Relaxed structures: W4S5Te3

A uniaxial stress strained W4S5Te3 along [1-100]. Positive strain is tensile. The atoms and the rest of the lattice relaxed, so that the only stress is the imposed one.

W4S5Te3 (P3m1), -1% uniaxial strain along [1-100], relaxed in PBE+D3(BJ) (VASP):
{"group": "Cm", "cell": {"a": 5.614, "b": 3.282, "c": 25.537, "beta": 90.0}, "sites": [["S", "2a", 0.001, 0, 0.5713], ["S", "2a", 0.001, 0, 0.6913], ["S", "2a", 0.1655, 0.5, 0.3161], ["S", "2a", 0.1656, 0.5, 0.8059], ["S", "2a", 0.1657, 0.5, 0.9263], ["Te", "2a", 0.0011, 0, 0.046], ["Te", "2a", 0.0011, 0, 0.1974], ["Te", "2a", 0.1657, 0.5, 0.4516], ["W", "2a", 0.1666, 0.5, 0.1216], ["W", "2a", 0.167, 0.5, 0.6313], ["W", "2a", 0.4997, 0.5, 0.866], ["W", "2a", 0.4999, 0.5, 0.3752]]}

W4S5Te3 (P3m1), +1% uniaxial strain along [1-100], relaxed in PBE+D3(BJ) (VASP):
{"group": "Cm", "cell": {"a": 5.727, "b": 3.262, "c": 25.475, "beta": 90.0}, "sites": [["S", "2a", 0.0012, 0, 0.5714], ["S", "2a", 0.0012, 0, 0.6912], ["S", "2a", 0.3322, 0, 0.8061], ["S", "2a", 0.3322, 0, 0.9262], ["S", "2a", 0.3322, 0, 0.3162], ["Te", "2a", 0.001, 0, 0.0462], ["Te", "2a", 0.0011, 0, 0.1972], ["Te", "2a", 0.3324, 0, 0.4513], ["W", "2a", 0.3331, 0, 0.1216], ["W", "2a", 0.3338, 0, 0.6313], ["W", "2a", 0.4996, 0.5, 0.8661], ["W", "2a", 0.5, 0.5, 0.3751]]}

W4S5Te3 (P3m1), +2% uniaxial strain along [1-100], relaxed in PBE+D3(BJ) (VASP):
{"group": "Cm", "cell": {"a": 5.784, "b": 3.257, "c": 25.434, "beta": 90.0}, "sites": [["S", "2a", 0.0021, 0, 0.3089], ["S", "2a", 0.0022, 0, 0.4285], ["S", "2a", 0.3313, 0, 0.6837], ["S", "2a", 0.3314, 0, 0.0738], ["S", "2a", 0.3314, 0, 0.1938], ["Te", "2a", 0.0018, 0, 0.8029], ["Te", "2a", 0.0019, 0, 0.9537], ["Te", "2a", 0.3316, 0, 0.5488], ["W", "2a", 0.3329, 0, 0.8784], ["W", "2a", 0.3342, 0, 0.3687], ["W", "2a", 0.4993, 0.5, 0.1339], ["W", "2a", 0.4999, 0.5, 0.6249]]}

W4S5Te3 (P3m1), +2% uniaxial strain along [1-100], other dimensions held, relaxed in PBE+D3(BJ) (VASP):
{"group": "Cm", "cell": {"a": 5.784, "b": 3.274, "c": 25.507, "beta": 90.0}, "sites": [["S", "2a", 0.0016, 0, 0.4284], ["S", "2a", 0.0016, 0, 0.3093], ["S", "2a", 0.3318, 0, 0.1934], ["S", "2a", 0.3318, 0, 0.074], ["S", "2a", 0.3319, 0, 0.6835], ["Te", "2a", 0.0014, 0, 0.9533], ["Te", "2a", 0.0014, 0, 0.8032], ["Te", "2a", 0.3321, 0, 0.5492], ["W", "2a", 0.0001, 0, 0.6249], ["W", "2a", 0.3329, 0, 0.8783], ["W", "2a", 0.3339, 0, 0.3688], ["W", "2a", 0.4994, 0.5, 0.1338]]}
